Relaxed structures: ScIn3

The outermost plane of In on both faces of a (111) film of ScIn3 was replaced by Mg, Al or Ga. The film has 20 atoms in its cell. They relaxed, at the in-plane lattice that an earlier step gave it.

A (111) film of ScIn3, about 13 Å thick, relaxed in PBEsol (VASP):
20
Lattice="6.2985 0 0 -3.1492 5.4546 0 0 0 23.2888" pbc="T T F"
In 0 1.817 6.299
In -1.576 4.546 6.299
In 1.576 4.546 6.299
Sc 3.149 1.818 6.667
In 1.541 0.89 9.022
In 4.757 0.89 9.022
In 3.149 3.675 9.022
Sc 0 3.636 9.156
Sc 0 0 11.644
In 3.149 0 11.644
In -1.575 2.727 11.644
In 1.575 2.727 11.644
Sc 3.149 1.818 14.133
In 0 1.78 14.267
In -1.608 4.565 14.267
In 1.608 4.565 14.267
Sc 0 3.636 16.622
In 1.574 0.909 16.99
In 4.725 0.909 16.99
In 3.149 3.638 16.99

A (111) film of ScIn3, about 13 Å thick, with Mg for the outermost In, relaxed in PBEsol (VASP):
20
Lattice="6.2985 0 0 -3.1492 5.4546 0 0 0 23.6932" pbc="T T F"
Mg 0 1.811 6.62
Mg -1.581 4.549 6.62
Mg 1.581 4.549 6.62
Sc 3.149 1.818 6.917
In 1.54 0.889 9.225
In 4.758 0.889 9.225
In 3.149 3.676 9.225
Sc 0 3.636 9.344
Sc 0 0 11.847
In 3.149 0 11.847
In -1.575 2.727 11.847
In 1.575 2.727 11.847
Sc 3.149 1.818 14.349
In 0 1.778 14.468
In -1.609 4.565 14.468
In 1.609 4.565 14.468
Sc 0 3.636 16.776
Mg 1.568 0.905 17.073
Mg 4.73 0.905 17.073
Mg 3.149 3.644 17.073

A (111) film of ScIn3, about 13 Å thick, with Al for the outermost In, relaxed in PBEsol (VASP):
20
Lattice="6.2985 0 0 -3.1492 5.4546 0 0 0 23.6932" pbc="T T F"
Al 0 1.781 6.742
Al -1.607 4.564 6.742
Al 1.607 4.564 6.742
Sc 3.149 1.818 6.895
In 1.534 0.886 9.227
In 4.765 0.886 9.227
In 3.149 3.683 9.227
Sc 0 3.636 9.312
Sc 0 0 11.847
In 3.149 0 11.847
In -1.575 2.727 11.847
In 1.575 2.727 11.847
Sc 3.149 1.818 14.381
In 0 1.771 14.466
In -1.615 4.569 14.466
In 1.615 4.569 14.466
Sc 0 3.636 16.798
Al 1.542 0.891 16.951
Al 4.756 0.891 16.951
Al 3.149 3.674 16.951

A (111) film of ScIn3, about 13 Å thick, with Ga for the outermost In, relaxed in PBEsol (VASP):
20
Lattice="6.2985 0 0 -3.1492 5.4546 0 0 0 23.6932" pbc="T T F"
Ga 0 1.7 6.741
Ga -1.677 4.605 6.741
Ga 1.677 4.605 6.741
Sc 3.149 1.818 6.908
In 1.538 0.888 9.244
In 4.761 0.888 9.244
Sc 0 3.636 9.221
In 3.149 3.679 9.244
Sc 0 0 11.847
In 3.149 0 11.847
In -1.575 2.727 11.847
In 1.575 2.727 11.847
In 0 1.776 14.449
In -1.611 4.567 14.449
In 1.611 4.567 14.449
Sc 3.149 1.818 14.472
Sc 0 3.636 16.785
Ga 1.472 0.85 16.952
Ga 4.827 0.85 16.952
Ga 3.149 3.755 16.952
